Relaxed structures: ZrRuNiSi2

In ZrRuNiSi2, a fraction x of the Ru atoms was replaced by Pt. Every composition used one cell of 10 atoms with 2 of these sites, and the atoms and the lattice relaxed.

ZrRuNiSi2 (F222), relaxed in PBE:
{"group": "F222", "cell": {"a": 5.424, "b": 5.429, "c": 9.986}, "sites": [["Ni", "4d", 0.25, 0.25, 0.75], ["Ru", "4c", 0.25, 0.25, 0.25], ["Si", "8g", 0, 0, 0.3827], ["Zr", "4a", 0, 0, 0]]}

ZrPtNiSi2 (F222), relaxed in PBE:
{"group": "F222", "cell": {"a": 5.46, "b": 5.465, "c": 10.102}, "sites": [["Ni", "4c", 0.25, 0.25, 0.25], ["Pt", "4d", 0.25, 0.25, 0.75], ["Si", "8g", 0, 0, 0.3864], ["Zr", "4a", 0, 0, 0]]}
